Relaxed structures: CaPb3

In CaPb3, every Pb atom was replaced by Ba or Tl. Each began in the structure of CaPb3, and the atoms and the lattice relaxed within its symmetry.

CaPb3 (Pm-3m), relaxed in LDA (VASP):
{"group": "Pm-3m", "cell": {"a": 4.803}, "sites": [["Ca", "1a", 0, 0, 0], ["Pb", "3c", 0, 0.5, 0.5]]}

CaBa3 (Pm-3m), relaxed in PBEsol (Quantum ESPRESSO):
{"group": "Pm-3m", "cell": {"a": 6.008}, "sites": [["Ba", "3c", 0, 0.5, 0.5], ["Ca", "1a", 0, 0, 0]]}

CaBa3 (Pm-3m), relaxed in LDA (VASP):
{"group": "Pm-3m", "cell": {"a": 5.822}, "sites": [["Ba", "3c", 0, 0.5, 0.5], ["Ca", "1a", 0, 0, 0]]}

CaTl3 (Pm-3m), relaxed in PBEsol (Quantum ESPRESSO):
{"group": "Pm-3m", "cell": {"a": 4.753}, "sites": [["Ca", "1a", 0, 0, 0], ["Tl", "3c", 0, 0.5, 0.5]]}

CaTl3 (Pm-3m), relaxed in LDA (VASP):
{"group": "Pm-3m", "cell": {"a": 4.688}, "sites": [["Ca", "1a", 0, 0, 0], ["Tl", "3c", 0, 0.5, 0.5]]}
